Relaxed structures: TiTa7

A uniaxial stress strained TiTa7 along [001]. Positive strain is tensile. The atoms and the rest of the lattice relaxed, so that the only stress is the imposed one.

TiTa7 (P4/mmm), -1% uniaxial strain along [001], relaxed in r2SCAN (VASP):
{"group": "P4/mmm", "cell": {"a": 4.694, "c": 6.513}, "sites": [["Ta", "1b", 0, 0, 0.5], ["Ta", "1c", 0.5, 0.5, 0], ["Ta", "1d", 0.5, 0.5, 0.5], ["Ta", "4i", 0, 0.5, 0.2515], ["Ti", "1a", 0, 0, 0]]}

TiTa7 (P4/mmm), -1% uniaxial strain along [001], relaxed in PBEsol (VASP):
{"group": "P4/mmm", "cell": {"a": 4.652, "c": 6.459}, "sites": [["Ta", "1b", 0, 0, 0.5], ["Ta", "1c", 0.5, 0.5, 0], ["Ta", "1d", 0.5, 0.5, 0.5], ["Ta", "4i", 0, 0.5, 0.2505], ["Ti", "1a", 0, 0, 0]]}

TiTa7 (P4/mmm), +1% uniaxial strain along [001], relaxed in r2SCAN (VASP):
{"group": "P4/mmm", "cell": {"a": 4.659, "c": 6.645}, "sites": [["Ta", "1b", 0, 0, 0.5], ["Ta", "1c", 0.5, 0.5, 0], ["Ta", "1d", 0.5, 0.5, 0.5], ["Ta", "4i", 0, 0.5, 0.2519], ["Ti", "1a", 0, 0, 0]]}

TiTa7 (P4/mmm), +1% uniaxial strain along [001], relaxed in PBEsol (VASP):
{"group": "P4/mmm", "cell": {"a": 4.617, "c": 6.589}, "sites": [["Ta", "1b", 0, 0, 0.5], ["Ta", "1c", 0.5, 0.5, 0], ["Ta", "1d", 0.5, 0.5, 0.5], ["Ta", "4i", 0, 0.5, 0.2509], ["Ti", "1a", 0, 0, 0]]}

TiTa7 (P4/mmm), +2% uniaxial strain along [001], relaxed in r2SCAN (VASP):
{"group": "P4/mmm", "cell": {"a": 4.64, "c": 6.711}, "sites": [["Ta", "1b", 0, 0, 0.5], ["Ta", "1c", 0.5, 0.5, 0], ["Ta", "1d", 0.5, 0.5, 0.5], ["Ta", "4i", 0, 0.5, 0.252], ["Ti", "1a", 0, 0, 0]]}

TiTa7 (P4/mmm), +2% uniaxial strain along [001], relaxed in PBEsol (VASP):
{"group": "P4/mmm", "cell": {"a": 4.598, "c": 6.655}, "sites": [["Ta", "1b", 0, 0, 0.5], ["Ta", "1c", 0.5, 0.5, 0], ["Ta", "1d", 0.5, 0.5, 0.5], ["Ta", "4i", 0, 0.5, 0.251], ["Ti", "1a", 0, 0, 0]]}

TiTa7 (P4/mmm), +2% uniaxial strain along [001], other dimensions held, relaxed in r2SCAN (VASP):
{"group": "P4/mmm", "cell": {"a": 4.676, "c": 6.711}, "sites": [["Ta", "1b", 0, 0, 0.5], ["Ta", "1c", 0.5, 0.5, 0], ["Ta", "1d", 0.5, 0.5, 0.5], ["Ta", "4i", 0, 0.5, 0.2523], ["Ti", "1a", 0, 0, 0]]}

TiTa7 (P4/mmm), +2% uniaxial strain along [001], other dimensions held, relaxed in PBEsol (VASP):
{"group": "P4/mmm", "cell": {"a": 4.635, "c": 6.655}, "sites": [["Ta", "1b", 0, 0, 0.5], ["Ta", "1c", 0.5, 0.5, 0], ["Ta", "1d", 0.5, 0.5, 0.5], ["Ta", "4i", 0, 0.5, 0.2514], ["Ti", "1a", 0, 0, 0]]}
